Relaxed structures: Na2AgSbCl6

One point defect at a time was put into Na2AgSbCl6: Na vacancy (site 1 of 2); Sb vacancy; O interstitial. The perfect cell has 40 atoms. Its lattice was held, and the atoms relaxed.

Na2AgSbCl6 (R3), relaxed in r2SCAN:
{"group": "R3", "cell": {"a": 6.93, "c": 18.6}, "sites": [["Ag", "3a", 0, 0, 0.1984], ["Cl", "9b", 0.0371, 0.3455, 0.7666], ["Cl", "9b", 0.0383, 0.6776, 0.2677], ["Na", "3a", 0, 0, 0.0007], ["Na", "3a", 0, 0, 0.4926], ["Sb", "3a", 0, 0, 0.6908]]}

Na2AgSbCl6 (R3), relaxed in PBEsol:
{"group": "R3", "cell": {"a": 6.903, "c": 18.38}, "sites": [["Ag", "3a", 0, 0, 0.1979], ["Cl", "9b", 0.0427, 0.6871, 0.2676], ["Cl", "9b", 0.0451, 0.3467, 0.7681], ["Na", "3a", 0, 0, 0.4908], ["Na", "3a", 0, 0, 0.998], ["Sb", "3a", 0, 0, 0.6913]]}

Na2AgSbCl6 (R3), relaxed in r2SCAN+D4:
{"group": "R3", "cell": {"a": 6.894, "c": 18.506}, "sites": [["Ag", "3a", 0, 0, 0.8012], ["Cl", "9b", 0.0085, 0.7024, 0.3995], ["Cl", "9b", 0.0124, 0.3689, 0.5667], ["Na", "3a", 0, 0, 0.507], ["Na", "3a", 0, 0, 0.999], ["Sb", "3a", 0, 0, 0.3092]]}

A neutral Na vacancy (site 1 of 2) in Na2AgSbCl6 (R3), 40-atom cell, relaxed in r2SCAN:
{"group": "R3", "cell": {"a": 13.86, "c": 18.6}, "sites": [["Ag", "3a", 0, 0, 0.8091], ["Ag", "9b", 0.1649, 0.3346, 0.1384], ["Cl", "9b", 0.0182, 0.8453, 0.2348], ["Cl", "9b", 0.0184, 0.347, 0.2339], ["Cl", "9b", 0.0245, 0.674, 0.7294], ["Cl", "9b", 0.0254, 0.1753, 0.7313], ["Cl", "9b", 0.1491, 0.6729, 0.2306], ["Cl", "9b", 0.1512, 0.0014, 0.4001], ["Cl", "9b", 0.152, 0.4735, 0.7302], ["Cl", "9b", 0.1675, 0.1434, 0.8949], ["Na", "3a", 0, 0, 0.5105], ["Na", "9b", 0.001, 0.5026, 0.5072], ["Na", "9b", 0.167, 0.829, 0.3352], ["Sb", "3a", 0, 0, 0.3106], ["Sb", "9b", 0.1692, 0.3408, 0.6432]]}

A neutral Na vacancy (site 1 of 2) in Na2AgSbCl6 (R3), 40-atom cell, relaxed in PBEsol:
{"group": "R3", "cell": {"a": 13.806, "c": 18.38}, "sites": [["Ag", "3a", 0, 0, 0.8085], ["Ag", "9b", 0.1652, 0.3342, 0.139], ["Cl", "9b", 0.0216, 0.8476, 0.2344], ["Cl", "9b", 0.0237, 0.3514, 0.2324], ["Cl", "9b", 0.0264, 0.6715, 0.7296], ["Cl", "9b", 0.0287, 0.1728, 0.7299], ["Cl", "9b", 0.1452, 0.6726, 0.2297], ["Cl", "9b", 0.1455, 0.4697, 0.7314], ["Cl", "9b", 0.1531, 0.0057, 0.4007], ["Cl", "9b", 0.1669, 0.1394, 0.8918], ["Na", "3a", 0, 0, 0.5124], ["Na", "9b", 0.0011, 0.502, 0.509], ["Na", "9b", 0.1668, 0.8291, 0.3383], ["Sb", "3a", 0, 0, 0.3105], ["Sb", "9b", 0.1691, 0.3401, 0.6426]]}

A neutral Na vacancy (site 1 of 2) in Na2AgSbCl6 (R3), 40-atom cell, relaxed in r2SCAN+D4:
{"group": "R3", "cell": {"a": 13.788, "c": 18.506}, "sites": [["Ag", "3a", 0, 0, 0.8085], ["Ag", "9b", 0.1639, 0.3339, 0.138], ["Cl", "9b", 0.0169, 0.3454, 0.234], ["Cl", "9b", 0.0177, 0.8452, 0.2347], ["Cl", "9b", 0.0231, 0.6735, 0.7296], ["Cl", "9b", 0.0244, 0.1758, 0.7317], ["Cl", "9b", 0.1494, 0.6729, 0.2305], ["Cl", "9b", 0.1516, 0.0005, 0.4008], ["Cl", "9b", 0.1554, 0.4769, 0.7302], ["Cl", "9b", 0.1666, 0.1446, 0.895], ["Na", "3a", 0, 0, 0.5108], ["Na", "9b", 0.0004, 0.5023, 0.5066], ["Na", "9b", 0.1673, 0.8293, 0.3349], ["Sb", "3a", 0, 0, 0.311], ["Sb", "9b", 0.1698, 0.3416, 0.6431]]}

A neutral Sb vacancy in Na2AgSbCl6 (R3), 40-atom cell, relaxed in r2SCAN:
{"group": "R3", "cell": {"a": 13.86, "c": 18.6}, "sites": [["Ag", "3a", 0, 0, 0.8064], ["Ag", "9b", 0.0018, 0.5041, 0.8078], ["Cl", "9b", 0.0023, 0.3203, 0.5694], ["Cl", "9b", 0.0059, 0.812, 0.5602], ["Cl", "9b", 0.0089, 0.65, 0.3977], ["Cl", "9b", 0.0114, 0.1729, 0.7274], ["Cl", "9b", 0.0366, 0.854, 0.2189], ["Cl", "9b", 0.1473, 0.4674, 0.7324], ["Cl", "9b", 0.1616, 0.1449, 0.9056], ["Cl", "9b", 0.1806, 0.0468, 0.3999], ["Na", "3a", 0, 0, 0.011], ["Na", "3a", 0, 0, 0.4831], ["Na", "9b", 0.0371, 0.5114, 0.0041], ["Na", "9b", 0.1622, 0.8233, 0.8486], ["Sb", "9b", 0.0069, 0.502, 0.3115]]}

A neutral Sb vacancy in Na2AgSbCl6 (R3), 40-atom cell, relaxed in PBEsol:
{"group": "R3", "cell": {"a": 13.806, "c": 18.38}, "sites": [["Ag", "3a", 0, 0, 0.807], ["Ag", "9b", 0.0015, 0.5035, 0.8074], ["Cl", "9b", 0.0006, 0.3182, 0.5687], ["Cl", "9b", 0.0042, 0.8059, 0.5579], ["Cl", "9b", 0.0061, 0.6489, 0.3976], ["Cl", "9b", 0.013, 0.1698, 0.7279], ["Cl", "9b", 0.0389, 0.8573, 0.2171], ["Cl", "9b", 0.1417, 0.4643, 0.7328], ["Cl", "9b", 0.16, 0.1399, 0.905], ["Cl", "9b", 0.1803, 0.0495, 0.3996], ["Na", "3a", 0, 0, 0.0151], ["Na", "3a", 0, 0, 0.4857], ["Na", "9b", 0.0365, 0.5109, 0.0053], ["Na", "9b", 0.1601, 0.8225, 0.8505], ["Sb", "9b", 0.0068, 0.5018, 0.3112]]}

A neutral O interstitial in Na2AgSbCl6 (R3), 40-atom cell, relaxed in r2SCAN:
41
Lattice="0 -8.0022 -6.2001 -6.9301 4.0011 -6.2001 6.9301 4.0011 -6.2001" pbc="T T T"
Na 3.471 -1.928 -15.377
Na -0.017 3.879 -15.403
Na -3.6 -1.992 -15.235
Cl -1.384 1.682 -14.422
Cl 2.181 0.242 -14.33
Cl -1.085 -2.112 -14.109
Sb -0.073 -0.057 -12.889
Na 3.398 1.952 -12.447
Cl -5.84 -1.799 -11.262
Cl -2.501 -4.184 -11.167
Cl 4.803 -0.15 -11.236
Cl -2.163 -0.017 -11.227
Cl 0.946 1.84 -11.228
Cl 1.368 5.946 -11.214
Cl 4.538 -4.528 -11.109
Cl 1.026 -1.782 -11.138
Cl -2.194 3.949 -10.51
Ag 3.477 -2.221 -10.163
Ag -3.488 -1.99 -9.931
Ag 0.394 3.93 -9.719
Na -0.075 0.004 -9.22
Cl 2.521 -0.065 -8.308
Cl 2.143 -3.746 -8.198
Cl -0.953 -6.139 -8.098
Cl -1.387 -2.153 -8.069
Cl -4.429 -0.075 -8.08
Cl 5.767 2.096 -8.086
Cl -1.13 2.191 -7.956
Cl -4.828 3.781 -8.038
Cl 2.119 4.199 -7.853
Sb 3.449 1.829 -6.765
Sb -0.056 -4.029 -6.695
Sb -3.486 1.962 -6.631
Na 3.39 -2.017 -6.433
Na 6.885 3.955 -6.254
Na 0.032 3.919 -6.078
O 4.233 0.09 -5.907
Cl 0.965 -2.223 -5.043
Cl 1.449 1.707 -4.988
Cl -2.466 0.162 -4.934
Ag -0.078 -0.107 -3.708

A neutral O interstitial in Na2AgSbCl6 (R3), 40-atom cell, relaxed in PBEsol:
41
Lattice="0 -7.9711 -6.1266 -6.9032 3.9855 -6.1266 6.9032 3.9855 -6.1266" pbc="T T T"
Na 3.453 -1.926 -15.166
Na -0.024 3.88 -15.186
Na -3.582 -1.983 -15.001
Cl -1.403 1.652 -14.274
Cl 2.155 0.28 -14.184
Cl -1.018 -2.117 -13.972
Sb -0.06 -0.049 -12.741
Na 3.395 1.943 -12.253
Na 0.027 -4.059 -12.086
Cl -5.769 -1.769 -11.133
Cl 4.778 -0.216 -11.112
Cl -2.151 -0.071 -11.084
Cl 0.917 1.845 -11.088
Cl 1.352 5.885 -11.069
Cl 4.474 -4.472 -10.963
Cl -2.546 -4.132 -11.043
Cl 1.096 -1.749 -11.03
Cl -2.135 3.93 -10.352
Ag 3.471 -2.204 -9.997
Ag -3.481 -1.978 -9.809
Ag 0.377 3.924 -9.621
Na -0.075 -0.002 -9.08
Cl 2.548 -0.062 -8.239
Cl 2.11 -3.688 -8.137
Cl -0.9 -6.114 -8.041
Cl -1.414 -2.194 -8.013
Cl -4.364 -0.09 -8.01
Cl 5.709 2.155 -8.026
Cl -4.839 3.725 -7.986
Cl -1.158 2.229 -7.878
Cl 2.098 4.092 -7.794
Sb 3.427 1.826 -6.674
Sb -0.059 -4.019 -6.63
Sb -3.473 1.957 -6.566
Na 3.366 -2.019 -6.322
Na 6.856 3.945 -6.144
O 4.238 0.074 -5.819
Cl 0.907 -2.19 -4.979
Cl -2.4 0.194 -4.883
Cl 1.425 1.676 -4.916
Ag -0.068 -0.103 -3.665

A neutral O interstitial in Na2AgSbCl6 (R3), 40-atom cell, relaxed in r2SCAN+D4:
41
Lattice="0 -7.9606 -6.1687 -6.8941 3.9803 -6.1687 6.8941 3.9803 -6.1687" pbc="T T T"
Na 3.452 -1.913 -15.305
Na -0.02 3.854 -15.334
Na -3.577 -1.991 -15.165
Cl -1.375 1.673 -14.362
Cl 2.172 0.24 -14.26
Cl -1.089 -2.113 -14.032
Sb -0.075 -0.054 -12.824
Na 3.377 1.941 -12.386
Cl -5.813 -1.804 -11.204
Cl 4.768 -0.136 -11.171
Cl -2.166 0.004 -11.164
Cl 0.943 1.845 -11.171
Cl -2.476 -4.157 -11.1
Cl 1.007 -1.78 -11.064
Cl 1.347 5.927 -11.148
Cl 4.536 -4.513 -11.044
Cl -2.187 3.902 -10.453
Ag 3.46 -2.221 -10.145
Ag -3.467 -1.973 -9.888
Ag 0.398 3.919 -9.65
Na -0.076 0.012 -9.179
Cl 2.503 -0.066 -8.278
Cl 2.132 -3.736 -8.167
Cl -0.954 -6.105 -8.062
Cl -1.376 -2.121 -8.024
Cl -4.42 -0.073 -8.039
Cl 5.748 2.078 -8.049
Cl -4.8 3.764 -7.998
Cl -1.114 2.172 -7.908
Cl 2.122 4.203 -7.785
Sb -0.054 -4.004 -6.665
Sb 3.436 1.819 -6.737
Sb -3.472 1.951 -6.594
Na 3.372 -2.007 -6.417
Na 6.847 3.938 -6.232
Na 0.035 3.894 -6.035
O 4.223 0.08 -5.884
Cl 0.985 -2.212 -5.01
Cl 1.438 1.701 -4.958
Cl -2.472 0.142 -4.89
Ag -0.083 -0.11 -3.705
